Computed properties of PdPt3Se8 (R-3)

This crystal was built from PdSe2 (Pbca) by replacing 75% of the Pd by Pt in an ordered pattern.

The geometry is from PBEsol (VASP, 450 eV cutoff) under symmetry constraints. Values from the machine-learned potential MACE-MPA-0 follow a separate relaxation.

Computing times, on virtual CPUs of a shared server
Method | k-points | One run
PBEsol (VASP) | 5×5×5 | 2.3 min on 1 CPU
r2SCAN (VASP) | 5×5×5 | 97 s on 4 CPUs
MACE-MPA-0 | n/a | under 1 s on 1 CPU
One run is the wall time to compute the 12-atom cell from scratch, at fixed geometry with those k-points, plus any analysis of its bands, orbitals and charges, which differs between methods.

The density of states is a broadened average over interpolated bands, and can be 20% or more from the value at the Fermi level itself. The k-mesh alone can make changes of about 3% in the density of states, so its trend here is hardly resolved.

data_PdPt3Se8
_symmetry_space_group_name_H-M 'R-3'
_symmetry_Int_Tables_number 148
_cell_length_a 8.709
_cell_length_b 8.709
_cell_length_c 10.559
_cell_angle_alpha 90
_cell_angle_beta 90
_cell_angle_gamma 120
loop_
_atom_site_label
_atom_site_fract_x
_atom_site_fract_y
_atom_site_fract_z
Se1 0.2495 0.2539 0.1239
Se2 0 0 0.3665
Pt1 0 0.5 0
Pd1 0 0 0

At 0 K, MACE-MPA-0 finds no imaginary vibration at the zone centre.

Property | Method and value
Formation energy (eV/atom) | PBEsol gives −0.258, MACE-MPA-0 gives −0.236
Volume per atom (Å³) | PBEsol gives 19.26, MACE-MPA-0 gives 20.02
Bulk modulus (GPa) | MACE-MPA-0 gives 88
Density of states within 0.4 eV of E_F (states/eV per atom) | PBEsol gives 0.59

It has no band gap in PBEsol, and the states at the Fermi level are mainly Se p and Pt d.